Relaxed structures: BaAlBO3F2

Biaxial strain was applied to BaAlBO3F2 in the (0001) plane. Positive strain is tensile. Indices refer to the conventional cell of the ordered crystal (P-62c). The atoms and the rest of the lattice relaxed, so that the only stress is the imposed one.

BaAlBO3F2 (P-62c), -0.5% biaxial strain in the (0001) plane, relaxed in PBEsol (Quantum ESPRESSO):
{"group": "P-62c", "cell": {"a": 4.854, "c": 9.376}, "sites": [["Al", "2d", "1/3", "2/3", 0.75], ["B", "2c", "1/3", "2/3", 0.25], ["Ba", "2a", 0, 0, 0], ["F", "4f", "1/3", "2/3", 0.5529], ["O", "6h", 0.0568, 0.6801, 0.25]]}

BaAlBO3F2 (P-62c), -1% biaxial strain in the (0001) plane, relaxed in PBEsol (Quantum ESPRESSO):
{"group": "P-62c", "cell": {"a": 4.83, "c": 9.419}, "sites": [["Al", "2d", "1/3", "2/3", 0.75], ["B", "2c", "1/3", "2/3", 0.25], ["Ba", "2a", 0, 0, 0], ["F", "4f", "1/3", "2/3", 0.5534], ["O", "6h", 0.057, 0.6825, 0.25]]}

BaAlBO3F2 (P-62c), -1.5% biaxial strain in the (0001) plane, relaxed in PBEsol (Quantum ESPRESSO):
{"group": "P-62c", "cell": {"a": 4.805, "c": 9.464}, "sites": [["Al", "2d", "1/3", "2/3", 0.75], ["B", "2c", "1/3", "2/3", 0.25], ["Ba", "2a", 0, 0, 0], ["F", "4f", "1/3", "2/3", 0.554], ["O", "6h", 0.0572, 0.685, 0.25]]}

BaAlBO3F2 (P-62c), -1.5% biaxial strain in the (0001) plane, other dimensions held, relaxed in PBEsol (Quantum ESPRESSO):
{"group": "P-62c", "cell": {"a": 4.805, "c": 9.336}, "sites": [["Al", "2d", "1/3", "2/3", 0.75], ["B", "2c", "1/3", "2/3", 0.25], ["Ba", "2a", 0, 0, 0], ["F", "4f", "1/3", "2/3", 0.552], ["O", "6h", 0.0572, 0.6849, 0.25]]}
